Trigonal Mg3V2As3 from first principles

This crystal was built from In3V2As3 (R32; itself made from VGe3 by substitution) by replacing In by Mg.

How was it computed?
The geometry is from PBEsol (VASP, 500 eV cutoff) under symmetry constraints. Values from the machine-learned potential PET-OMat-S follow a separate relaxation.

Computing times, on virtual CPUs of a shared server
Method | k-points | One run
PBEsol (VASP) | 7×7×7 | 2.5 min on 1 CPU
PET-OMat-S | n/a | under 1 s on 1 CPU
One run is the wall time to compute the 8-atom cell from scratch, at fixed geometry with those k-points, plus any analysis of its bands, orbitals and charges, which differs between methods.

A machine-learned potential finds that this structure, once disturbed, distorts and gains at least 156 meV per atom. The density of states is a broadened average over interpolated bands, and can be 20% or more from the value at the Fermi level itself. Bulk Mg3V2As3 was computed with parallel spins. At its relaxed geometry under PBEsol, the lower of two antiparallel starts ends about 80 meV per magnetic atom higher, and no other order was tried.

Where are the atoms?
The crystal is trigonal (R32). Its primitive cell in fractional coordinates:
a, b, c = 5.13, 5.13, 5.13 Å; α, β, γ = 87.9°, 87.9°, 87.9°
V 0.2822 0.2822 0.2822
V 0.7178 0.7178 0.7178
As 0.2347 0.7653 0.5
As 0.7653 0.5 0.2347
As 0.5 0.2347 0.7653
Mg 0.76 0 0.24
Mg 0.24 0.76 0
Mg 0 0.24 0.76

What does the calculation predict?
Property | Method and value
Formation energy (eV/atom) | PBEsol gives −0.068, PET-OMat-S gives −0.044
Spin moment per atom (μB) | PBEsol gives 0.55
Volume per atom (Å³) | PBEsol gives 16.85, PET-OMat-S gives 17.77
Density of states at E_F (states/eV per atom) | PBEsol gives 0.45

It has no band gap in PBEsol, and the states at the Fermi level are mainly V d.

What is known of its stability?
At 0 K, PET-OMat-S finds it unstable, with imaginary vibration at the zone centre (down to 54i cm⁻¹).